Relaxed structures: CaAl4

In CaAl4, a fraction x of the Al atoms was replaced by Ga. Every composition used one cell of 10 atoms with 8 of these sites, and the atoms and the lattice relaxed.

CaAl4 (Fmmm), relaxed in PBEsol (our DFT code):
{"group": "Fmmm", "cell": {"a": 6.074, "b": 6.078, "c": 11.215}, "sites": [["Al", "8f", 0.25, 0.25, 0.25], ["Al", "8i", 0, 0, 0.3872], ["Ca", "4a", 0, 0, 0]]}

Ca2Al7Ga (C222), relaxed in r2SCAN (VASP):
{"group": "C222", "cell": {"a": 6.131, "b": 11.087, "c": 6.154}, "sites": [["Al", "2a", 0, 0, 0], ["Al", "2c", 0, 0.5, 0.5], ["Al", "2d", 0, 0, 0.5], ["Al", "8l", 0.2491, 0.3647, 0.2482], ["Ca", "4k", 0.25, 0.25, 0.7476], ["Ga", "2b", 0, 0.5, 0]]}

Ca2AlGa7 (C222), relaxed in r2SCAN (VASP):
{"group": "C222", "cell": {"a": 6.082, "b": 10.705, "c": 6.09}, "sites": [["Al", "2c", 0, 0.5, 0.5], ["Ca", "4k", 0.25, 0.25, 0.7515], ["Ga", "2a", 0, 0, 0], ["Ga", "2b", 0, 0.5, 0], ["Ga", "2d", 0, 0, 0.5], ["Ga", "8l", 0.2484, 0.3643, 0.2507]]}

CaGa4 (Fmmm), relaxed in PBEsol (our DFT code):
{"group": "Fmmm", "cell": {"a": 6.074, "b": 6.096, "c": 10.592}, "sites": [["Ca", "4a", 0, 0, 0], ["Ga", "8f", 0.25, 0.25, 0.25], ["Ga", "8i", 0, 0, 0.3851]]}

CaGa4 (Fmmm), relaxed in r2SCAN (VASP):
{"group": "Fmmm", "cell": {"a": 6.098, "b": 6.135, "c": 10.618}, "sites": [["Ca", "4a", 0, 0, 0], ["Ga", "8f", 0.25, 0.25, 0.25], ["Ga", "8i", 0, 0, 0.3848]]}
